Computed properties of Mg2AuCd (Fm-3m)

The starting structure is that of Mg2AgCd (Fm-3m), with Ag replaced by Au.

How was it computed?
Structure relaxed by PBEsol in the program Quantum ESPRESSO. Relaxed separately: the machine-learned potential MACE-MPA-0.

Computing times, on virtual CPUs of a shared server
Method | k-points | One run
PBEsol (Quantum ESPRESSO) | 11×11×11 | 59 s on 2 CPUs
MACE-MPA-0 | n/a | under 1 s on 1 CPU
One run is the wall time to compute the 4-atom cell from scratch, at fixed geometry with those k-points, plus any analysis of its bands, orbitals and charges, which differs between methods.

The density of states is a broadened average over interpolated bands, and can be 20% or more from the value at the Fermi level itself. The Fermi velocity is from interpolated bands, which at times puts it 10 to 20% too low.

Where are the atoms?
data_Mg2AuCd
_symmetry_space_group_name_H-M 'Fm-3m'
_symmetry_Int_Tables_number 225
_cell_length_a 6.664
_cell_length_b 6.664
_cell_length_c 6.664
_cell_angle_alpha 90
_cell_angle_beta 90
_cell_angle_gamma 90
loop_
_atom_site_label
_atom_site_fract_x
_atom_site_fract_y
_atom_site_fract_z
Mg1 0.25 0.25 0.25
Cd1 0 0 0
Au1 0 0 0.5

What does the calculation predict?
Formation energy (eV/atom): PBEsol gives −0.359, MACE-MPA-0 gives −0.351
Volume per atom (Å³): PBEsol gives 18.50, MACE-MPA-0 gives 19.21
Bulk modulus (GPa): MACE-MPA-0 gives 58
Density of states at E_F (states/eV per atom): PBEsol gives 0.28
Mean Fermi velocity (10⁵ m/s): PBEsol gives 12.9

It has no band gap in PBEsol.

What is known of its stability?
At 0 K, MACE-MPA-0 finds a vibration that is very soft or unstable.